Relaxed structures: Mo3Al5

Shear strain was applied to Mo3Al5 between [110] and [001]. The strain is the decrease of the right angle between them, in hundredths of a radian. Only the atoms relaxed in the strained cells.

Mo3Al5 (P4/mmm), unstable to distortion according to a learned potential, relaxed in LAK (VASP):
{"group": "P4/mmm", "cell": {"a": 3.834, "c": 8.394}, "sites": [["Al", "1a", 0, 0, 0], ["Al", "4i", 0, 0.5, 0.25], ["Mo", "1b", 0, 0, 0.5], ["Mo", "1c", 0.5, 0.5, 0], ["Mo", "1d", 0.5, 0.5, 0.5]]}

Mo3Al5 (P4/mmm), unstable to distortion according to a learned potential, relaxed in LDA (CP2K):
{"group": "P4/mmm", "cell": {"a": 3.755, "c": 8.226}, "sites": [["Al", "1a", 0, 0, 0], ["Al", "4i", 0, 0.5, 0.2506], ["Mo", "1b", 0, 0, 0.5], ["Mo", "1c", 0.5, 0.5, 0], ["Mo", "1d", 0.5, 0.5, 0.5]]}

Mo3Al5 (P4/mmm), +1.5% shear strain between [110] and [001], relaxed in r2SCAN (VASP):
{"group": "C2/m", "cell": {"a": 5.379, "b": 5.379, "c": 8.337, "beta": 90.86}, "sites": [["Al", "2a", 0, 0, 0], ["Al", "8j", 0.2496, 0.2502, 0.2506], ["Mo", "2b", 0, 0.5, 0], ["Mo", "2c", 0, 0, 0.5], ["Mo", "2d", 0, 0.5, 0.5]]}

Mo3Al5 (P4/mmm), +1.5% shear strain between [110] and [001], relaxed in PBE (Quantum ESPRESSO):
{"group": "C2/m", "cell": {"a": 5.409, "b": 5.409, "c": 8.37, "beta": 90.86}, "sites": [["Al", "2a", 0, 0, 0], ["Al", "8j", 0.2494, 0.2502, 0.2515], ["Mo", "2b", 0, 0.5, 0], ["Mo", "2c", 0, 0, 0.5], ["Mo", "2d", 0, 0.5, 0.5]]}

Mo3Al5 (P4/mmm), +1.5% shear strain between [110] and [001], relaxed in LDA (CP2K):
{"group": "C2/m", "cell": {"a": 5.31, "b": 5.31, "c": 8.227, "beta": 90.86}, "sites": [["Al", "2a", 0, 0, 0], ["Al", "8j", 0.2495, 0.2502, 0.2507], ["Mo", "2b", 0, 0.5, 0], ["Mo", "2c", 0, 0, 0.5], ["Mo", "2d", 0, 0.5, 0.5]]}

Mo3Al5 (P4/mmm), +3% shear strain between [110] and [001], relaxed in r2SCAN (VASP):
{"group": "C2/m", "cell": {"a": 5.38, "b": 5.379, "c": 8.338, "beta": 91.72}, "sites": [["Al", "2a", 0, 0, 0], ["Al", "8j", 0.2492, 0.2504, 0.2506], ["Mo", "2b", 0, 0.5, 0], ["Mo", "2c", 0, 0, 0.5], ["Mo", "2d", 0, 0.5, 0.5]]}

Mo3Al5 (P4/mmm), +3% shear strain between [110] and [001], relaxed in PBE (Quantum ESPRESSO):
{"group": "C2/m", "cell": {"a": 5.41, "b": 5.409, "c": 8.37, "beta": 91.72}, "sites": [["Al", "2a", 0, 0, 0], ["Al", "8j", 0.2488, 0.2505, 0.2515], ["Mo", "2b", 0, 0.5, 0], ["Mo", "2c", 0, 0, 0.5], ["Mo", "2d", 0, 0.5, 0.5]]}

Mo3Al5 (P4/mmm), +3% shear strain between [110] and [001], relaxed in LDA (CP2K):
{"group": "C2/m", "cell": {"a": 5.311, "b": 5.31, "c": 8.228, "beta": 91.72}, "sites": [["Al", "2a", 0, 0, 0], ["Al", "8j", 0.249, 0.2504, 0.2507], ["Mo", "2b", 0, 0.5, 0], ["Mo", "2c", 0, 0, 0.5], ["Mo", "2d", 0, 0.5, 0.5]]}

Mo3Al5 (P4/mmm), +4.5% shear strain between [110] and [001], relaxed in r2SCAN (VASP):
{"group": "C2/m", "cell": {"a": 5.38, "b": 5.379, "c": 8.339, "beta": 92.58}, "sites": [["Al", "2a", 0, 0, 0], ["Al", "8j", 0.2488, 0.2507, 0.2507], ["Mo", "2b", 0, 0.5, 0], ["Mo", "2c", 0, 0, 0.5], ["Mo", "2d", 0, 0.5, 0.5]]}

Mo3Al5 (P4/mmm), +4.5% shear strain between [110] and [001], relaxed in PBE (Quantum ESPRESSO):
{"group": "C2/m", "cell": {"a": 5.411, "b": 5.409, "c": 8.371, "beta": 92.58}, "sites": [["Al", "2a", 0, 0, 0], ["Al", "8j", 0.2482, 0.2507, 0.2516], ["Mo", "2b", 0, 0.5, 0], ["Mo", "2c", 0, 0, 0.5], ["Mo", "2d", 0, 0.5, 0.5]]}

Mo3Al5 (P4/mmm), +4.5% shear strain between [110] and [001], relaxed in LAK (VASP):
{"group": "C2/m", "cell": {"a": 5.423, "b": 5.422, "c": 8.397, "beta": 92.58}, "sites": [["Al", "2a", 0, 0, 0], ["Al", "8j", 0.2488, 0.2506, 0.2501], ["Mo", "2b", 0, 0.5, 0], ["Mo", "2c", 0, 0, 0.5], ["Mo", "2d", 0, 0.5, 0.5]]}

Mo3Al5 (P4/mmm), +4.5% shear strain between [110] and [001], relaxed in LDA (CP2K):
{"group": "C2/m", "cell": {"a": 5.312, "b": 5.31, "c": 8.229, "beta": 92.58}, "sites": [["Al", "2a", 0, 0, 0], ["Al", "8j", 0.2485, 0.2506, 0.2507], ["Mo", "2b", 0, 0.5, 0], ["Mo", "2c", 0, 0, 0.5], ["Mo", "2d", 0, 0.5, 0.5]]}
